Relaxed structures: WFe3Si2

In WFe3Si2, a fraction x of the W atoms was replaced by Mo. Every composition used one cell of 12 atoms with 2 of these sites, and the atoms and the lattice relaxed.

WFe3Si2 (P4/mmm), relaxed in GAM (VASP):
{"group": "P4/mmm", "cell": {"a": 2.716, "c": 8.936}, "sites": [["Fe", "1d", 0.5, 0.5, 0.5], ["Fe", "2h", 0.5, 0.5, 0.1994], ["Si", "2g", 0, 0, 0.3456], ["W", "1a", 0, 0, 0]]}

MoWFe6Si4 (I4/mmm), relaxed in PBEsol (GPAW):
{"group": "I4/mmm", "cell": {"a": 3.851, "c": 17.984}, "sites": [["Fe", "4d", 0, 0.5, 0.25], ["Fe", "8g", 0, 0.5, 0.0987], ["Mo", "2a", 0, 0, 0], ["Si", "4e", 0, 0, 0.1719], ["Si", "4e", 0, 0, 0.3279], ["W", "2b", 0, 0, 0.5]]}

MoWFe6Si4 (I4/mmm), relaxed in GAM (VASP):
{"group": "I4/mmm", "cell": {"a": 3.839, "c": 17.854}, "sites": [["Fe", "4d", 0, 0.5, 0.25], ["Fe", "8g", 0, 0.5, 0.0995], ["Mo", "2a", 0, 0, 0], ["Si", "4e", 0, 0, 0.1727], ["Si", "4e", 0, 0, 0.3272], ["W", "2b", 0, 0, 0.5]]}

MoFe3Si2 (P4/mmm), relaxed in PBEsol (GPAW):
{"group": "P4/mmm", "cell": {"a": 2.721, "c": 8.98}, "sites": [["Fe", "1d", 0.5, 0.5, 0.5], ["Fe", "2h", 0.5, 0.5, 0.1969], ["Mo", "1a", 0, 0, 0], ["Si", "2g", 0, 0, 0.3438]]}

MoFe3Si2 (P4/mmm), relaxed in GAM (VASP):
{"group": "P4/mmm", "cell": {"a": 2.713, "c": 8.926}, "sites": [["Fe", "1d", 0.5, 0.5, 0.5], ["Fe", "2h", 0.5, 0.5, 0.1988], ["Mo", "1a", 0, 0, 0], ["Si", "2g", 0, 0, 0.3454]]}
